GeSb2O6 (R3)

GeSb2O6 was derived from SnSb2O6 (R3; itself made from SnP2S6 by substitution) by rearranging the Sn and Sb atoms into a pattern of space group R3, then replacing Sn by Ge.

We optimised the atoms and lattice with plane-wave PBEsol in our DFT code, keeping the symmetry. We then ran the hybrid HSE06 (VASP) on the result. For comparison we relaxed it with the machine-learned potential SevenNet-l3i5.

Computing times, on virtual CPUs of a shared Intel Xeon (Granite Rapids) server
Method | k-points | One run
PBEsol (our DFT code) | 6×6×6 | 70 s on 1 CPU
HSE06 (VASP) | 3×3×3 | not given
SevenNet-l3i5 | n/a | under 1 s on 1 CPU
One run is the wall time to compute the 9-atom cell from scratch, at fixed geometry with those k-points, plus any analysis of its bands, orbitals and charges, which differs between methods.

In PBEsol, the valence edge lies off the points of symmetry and was only roughly located, which at times puts the hole mass 10% or more off.

The crystal is trigonal (R3). Its primitive cell in POSCAR format:
GeSb2O6
1.0
0 -3.1059 -4.8414
-2.6898 1.553 -4.8414
2.6898 1.553 -4.8414
O Sb Ge
6 2 1
Direct
0.6713 0.1186 0.4936
0.1186 0.4936 0.6713
0.4936 0.6713 0.1186
0.319 0.8469 0.6788
0.8469 0.6788 0.319
0.6788 0.319 0.8469
0.3087 0.3087 0.3087
0.5201 0.5201 0.5201
0.709 0.709 0.709

Ge has 6 O at 1.89 to 1.99 Å; Sb has 6 O at 2.00 to 2.30 Å.

Property | PBEsol | HSE06 | SevenNet-l3i5
Band gap (eV) | 1.35 | 2.41 | n/a
Formation energy (eV/atom) | −1.241 | n/a | −1.202
Volume per atom (Å³) | 13.48 | n/a | 13.90
Bulk modulus (GPa) | 70 | n/a | 63
Harmonic-mean electron mass (m_e) | 1.220 | n/a | n/a
Harmonic-mean hole mass (m_e) | 2.71 | n/a | n/a
Shear modulus (GPa) | 34 | n/a | 29
Debye temperature from elasticity (K) | 342 | n/a | 320
Highest TO phonon at Γ (cm⁻¹) | 702 | n/a | 677

In PBEsol the gap is indirect; the valence edge is mainly O p; the conduction edge is mainly O p and Sb s.

At 0 K, PBEsol finds no imaginary vibration at the zone centre.